Relaxed structures: WMoS2Se2

One point defect at a time was put into WMoS2Se2: W vacancy; S-on-W antisite. The perfect cell has 36 atoms. Its lattice was held, and the atoms relaxed.

A neutral W vacancy in WMoS2Se2 (Cm), 36-atom cell, relaxed in r2SCAN+D3(BJ):
35
Lattice="-4.8531 4.67 6.3184 -4.8531 -4.67 -6.3184 4.8531 -6.54 6.3182" pbc="T T T"
Se -3.243 -3.753 -1.676
Se -1.611 -6.54 -1.641
W -3.248 -5.604 0.034
W 0 -5.566 0.044
Mo -4.853 -2.828 0.02
Mo -1.657 -2.79 0.045
Mo -1.576 -8.381 0.106
W -6.493 -0.041 0.106
W -3.213 -0.041 0.106
S 0 -9.222 1.637
S -1.623 -6.476 1.571
S -6.451 -3.76 1.553
S -3.255 -3.76 1.553
S 0 -3.696 1.552
S -8.043 -0.962 1.577
S -4.853 -0.973 1.565
S -1.664 -0.962 1.577
Se -1.61 0.917 4.642
Se -3.242 -7.462 4.694
Se 0 -7.466 4.684
Se 3.242 -7.462 4.694
Se -1.655 -4.69 4.731
Se 1.655 -4.69 4.731
Se -3.242 -1.87 4.677
Se 0 -1.908 4.667
Se -4.853 0.968 4.673
Se -4.853 -4.743 4.755
Mo 0 -3.762 6.39
Mo -3.277 -3.711 6.425
W -1.605 -0.934 6.353
Mo -3.196 1.88 6.363
S -1.644 -4.684 7.913
S 1.644 -4.684 7.913
S 0 -1.871 7.884
S -3.23 -1.806 7.89

A neutral W vacancy in WMoS2Se2 (Cm), 36-atom cell, relaxed in PBE+D3(BJ):
35
Lattice="-4.8277 4.6453 6.1601 -4.8277 -4.6453 -6.1601 4.8277 -6.5053 6.1597" pbc="T T T"
Se -1.606 -6.509 -1.664
Se -3.221 -3.719 -1.684
W -3.228 -5.572 0.04
Mo -4.828 -2.805 0.033
Mo -1.577 -8.345 0.097
W 0 -5.552 0.051
Mo -1.638 -2.781 0.064
W -6.462 -0.026 0.104
W -3.194 -0.026 0.104
S 0 -9.225 1.608
S -1.617 -6.462 1.587
S -6.417 -3.736 1.575
S -3.239 -3.736 1.575
S 0 -3.696 1.578
S -4.828 -0.957 1.582
S -8.028 -0.946 1.58
S -1.627 -0.946 1.58
Se -3.265 -7.407 4.543
Se 0 -7.43 4.504
Se 3.265 -7.407 4.543
Se -1.637 -4.66 4.545
Se 1.637 -4.66 4.545
Se -3.221 -1.864 4.496
Se 0 -1.887 4.491
Se -1.607 0.927 4.476
Se -4.828 0.954 4.508
Se -4.828 -4.732 4.569
Mo 0 -3.735 6.229
W -1.6 -0.927 6.2
Mo -3.19 1.864 6.224
Mo -3.251 -3.699 6.257
S 0 -1.86 7.737
S -3.21 -1.817 7.747
S -1.629 -4.649 7.765
S 1.629 -4.649 7.765

A neutral S-on-W antisite in WMoS2Se2 (Cm), 36-atom cell, spin-polarized, relaxed in r2SCAN+D3(BJ):
36
Lattice="-4.8531 4.67 6.3184 -4.8531 -4.67 -6.3184 4.8531 -6.54 6.3182" pbc="T T T"
Se -3.255 -3.797 -1.656
Se -1.62 -6.52 -1.641
W 0 -5.563 0.046
Mo -4.853 -2.865 0.046
Mo -1.542 -8.384 0.053
W -3.265 -5.649 0.056
Mo -1.702 -2.843 0.075
W -6.426 -0.091 0.082
W -3.281 -0.091 0.082
S 0 -10.342 0.165
S -1.617 -6.508 1.563
S -6.434 -3.816 1.584
S -3.273 -3.816 1.584
S 0 -3.705 1.569
S -8.006 -1.032 1.583
S -4.853 -1.017 1.614
S -1.7 -1.032 1.583
S 0 -9.094 1.82
Se -4.853 -4.412 4.402
Se -3.187 -7.539 4.707
Se 0 -7.536 4.665
Se 3.187 -7.539 4.707
Se -1.649 -4.752 4.717
Se 1.649 -4.752 4.717
Se -3.234 -1.85 4.678
Se 0 -1.949 4.666
Se -1.598 0.873 4.663
Se -4.853 0.993 4.701
Mo 0 -3.787 6.382
Mo -3.311 -3.714 6.372
W -1.589 -0.979 6.375
Mo -3.151 1.827 6.394
S -1.652 -4.741 7.868
S 1.652 -4.741 7.868
S 0 -1.934 7.91
S -3.237 -1.838 7.882

A neutral S-on-W antisite in WMoS2Se2 (Cm), 36-atom cell, spin-polarized, relaxed in PBE+D3(BJ):
36
Lattice="-4.8277 4.6453 6.1601 -4.8277 -4.6453 -6.1601 4.8277 -6.5053 6.1597" pbc="T T T"
Se -1.615 -6.494 -1.665
Se -3.234 -3.765 -1.667
W 0 -5.55 0.049
S 0 -10.359 0.146
Mo -1.559 -8.341 0.053
W -3.244 -5.618 0.06
Mo -4.828 -2.842 0.057
Mo -1.685 -2.831 0.085
W -6.398 -0.077 0.084
W -3.257 -0.077 0.084
S -1.61 -6.486 1.582
S -6.4 -3.789 1.602
S -3.255 -3.789 1.602
S 0 -3.7 1.583
S -7.995 -1.008 1.581
S -4.828 -1 1.63
S -1.66 -1.008 1.581
S 0 -9.068 1.791
Se -4.828 -4.416 4.261
Se -3.197 -7.489 4.547
Se 0 -7.493 4.492
Se 3.197 -7.489 4.547
Se -1.634 -4.718 4.533
Se 1.634 -4.718 4.533
Se 0 -1.93 4.49
Se -3.213 -1.848 4.495
Se -1.593 0.88 4.493
Se -4.828 0.978 4.532
Mo 0 -3.759 6.224
Mo -3.269 -3.696 6.213
W -1.584 -0.972 6.22
Mo -3.142 1.814 6.245
S -1.637 -4.702 7.727
S 1.637 -4.702 7.727
S -3.218 -1.841 7.742
S 0 -1.919 7.764
